Relaxed structures: Ru2Te3

In Ru2Te3, a fraction x of the Ru atoms was replaced by V. Every composition used one cell of 10 atoms with 4 of these sites, and the atoms and the lattice relaxed.

Ru2Te3 (R-3), relaxed in BEEF-vdW (VASP):
{"group": "R-3", "cell": {"a": 6.946, "c": 16.828}, "sites": [["Ru", "3a", 0, 0, 0], ["Ru", "3b", 0, 0, 0.5], ["Ru", "6c", 0, 0, 0.1695], ["Te", "18f", 0, 0.6698, 0.5812]]}

Ru2Te3 (R-3), relaxed in HISS (our DFT code):
{"group": "R-3", "cell": {"a": 6.895, "c": 16.422}, "sites": [["Ru", "3a", 0, 0, 0], ["Ru", "3b", 0, 0, 0.5], ["Ru", "6c", 0, 0, 0.1717], ["Te", "18f", 0.0051, 0.3438, 0.7544]]}

Ru2Te3 (R-3), relaxed in HSE06 (our DFT code):
{"group": "R-3", "cell": {"a": 6.88, "c": 16.459}, "sites": [["Ru", "3a", 0, 0, 0], ["Ru", "3b", 0, 0, 0.5], ["Ru", "6c", 0, 0, 0.1718], ["Te", "18f", 0.0025, 0.341, 0.7538]]}

VRu3Te6 (R-3), relaxed in BEEF-vdW (VASP):
{"group": "R-3", "cell": {"a": 7.094, "c": 15.936}, "sites": [["Ru", "3b", 0, 0, 0.5], ["Ru", "6c", 0, 0, 0.1598], ["Te", "18f", 0.0004, 0.6551, 0.9159], ["V", "3a", 0, 0, 0]]}

VRu3Te6 (R-3), relaxed in r2SCAN (our DFT code):
{"group": "R-3", "cell": {"a": 7.025, "c": 15.806}, "sites": [["Ru", "3b", 0, 0, 0.5], ["Ru", "6c", 0, 0, 0.1598], ["Te", "18f", 0.0004, 0.6547, 0.9158], ["V", "3a", 0, 0, 0]]}

VRu3Te6 (R-3), relaxed in HSE06 (our DFT code):
{"group": "R-3", "cell": {"a": 6.989, "c": 15.563}, "sites": [["Ru", "3b", 0, 0, 0.5], ["Ru", "6c", 0, 0, 0.1607], ["Te", "18f", 0.0003, 0.6555, 0.916], ["V", "3a", 0, 0, 0]]}

VRuTe3 (R-3), spin-polarized, relaxed in BEEF-vdW (VASP):
{"group": "R-3", "cell": {"a": 7.051, "c": 16.795}, "sites": [["Ru", "6c", 0, 0, 0.1617], ["Te", "18f", 0.0031, 0.6787, 0.2496], ["V", "3a", 0, 0, 0], ["V", "3b", 0, 0, 0.5]]}

VRuTe3 (R-3), spin-polarized, relaxed in r2SCAN (our DFT code):
{"group": "R-3", "cell": {"a": 6.976, "c": 16.915}, "sites": [["Ru", "6c", 0, 0, 0.1627], ["Te", "18f", 0.0006, 0.6783, 0.249], ["V", "3a", 0, 0, 0], ["V", "3b", 0, 0, 0.5]]}

VRuTe3 (R-3), spin-polarized, relaxed in HISS (our DFT code) (doubtful):
{"group": "R-3", "cell": {"a": 7.006, "c": 16.961}, "sites": [["Ru", "6c", 0, 0, 0.1654], ["Te", "18f", 0.0072, 0.3516, 0.4191], ["V", "3a", 0, 0, 0], ["V", "3b", 0, 0, 0.5]]}

VRuTe3 (R-3), spin-polarized, relaxed in HSE06 (our DFT code) (doubtful):
{"group": "R-3", "cell": {"a": 6.954, "c": 16.923}, "sites": [["Ru", "6c", 0, 0, 0.1641], ["Te", "18f", 0.0043, 0.3226, 0.7516], ["V", "3a", 0, 0, 0], ["V", "3b", 0, 0, 0.5]]}

V3RuTe6 (R-3), spin-polarized, not the ground state, unstable to distortion according to a learned potential, relaxed in BEEF-vdW (VASP):
{"group": "R-3", "cell": {"a": 6.854, "c": 18.028}, "sites": [["Ru", "3a", 0, 0, 0], ["Te", "18f", 0.0011, 0.3392, 0.9193], ["V", "3b", 0, 0, 0.5], ["V", "6c", 0, 0, 0.1634]]}

V3RuTe6 (R-3), spin-polarized, not the ground state, unstable to distortion according to a learned potential, relaxed in r2SCAN (our DFT code):
{"group": "R-3", "cell": {"a": 6.86, "c": 17.736}, "sites": [["Ru", "3a", 0, 0, 0], ["Te", "18f", 0.0003, 0.3364, 0.0803], ["V", "3b", 0, 0, 0.5], ["V", "6c", 0, 0, 0.1669]]}

V3RuTe6 (R-3), spin-polarized, not the ground state, unstable to distortion according to a learned potential, relaxed in HSE06 (our DFT code):
{"group": "R-3", "cell": {"a": 6.946, "c": 17.439}, "sites": [["Ru", "3a", 0, 0, 0], ["Te", "18f", 0.0028, 0.6725, 0.0807], ["V", "3b", 0, 0, 0.5], ["V", "6c", 0, 0, 0.1733]]}

V2Te3 (R-3), spin-polarized, not the ground state, unstable to distortion according to a learned potential, relaxed in PBEsol (our DFT code):
{"group": "R-3", "cell": {"a": 6.675, "c": 17.836}, "sites": [["Te", "18f", 0.0035, 0.6592, 0.9199], ["V", "3a", 0, 0, 0], ["V", "3b", 0, 0, 0.5], ["V", "6c", 0, 0, 0.163]]}

V2Te3 (R-3), spin-polarized, not the ground state, unstable to distortion according to a learned potential, relaxed in BEEF-vdW (VASP):
{"group": "R-3", "cell": {"a": 6.899, "c": 18.658}, "sites": [["Te", "18f", 0.0005, 0.6648, 0.9172], ["V", "3a", 0, 0, 0], ["V", "3b", 0, 0, 0.5], ["V", "6c", 0, 0, 0.1665]]}

V2Te3 (R-3), spin-polarized, not the ground state, unstable to distortion according to a learned potential, relaxed in r2SCAN (our DFT code):
{"group": "R-3", "cell": {"a": 6.875, "c": 18.538}, "sites": [["Te", "18f", 0.0002, 0.666, 0.0831], ["V", "3a", 0, 0, 0], ["V", "3b", 0, 0, 0.5], ["V", "6c", 0, 0, 0.1681]]}

V2Te3 (R-3), spin-polarized, not the ground state, unstable to distortion according to a learned potential, relaxed in HISS (our DFT code) (doubtful):
{"group": "R-3", "cell": {"a": 7.02, "c": 18.521}, "sites": [["Te", "18f", 0.0026, 0.6788, 0.085], ["V", "3a", 0, 0, 0], ["V", "3b", 0, 0, 0.5], ["V", "6c", 0, 0, 0.1762]]}
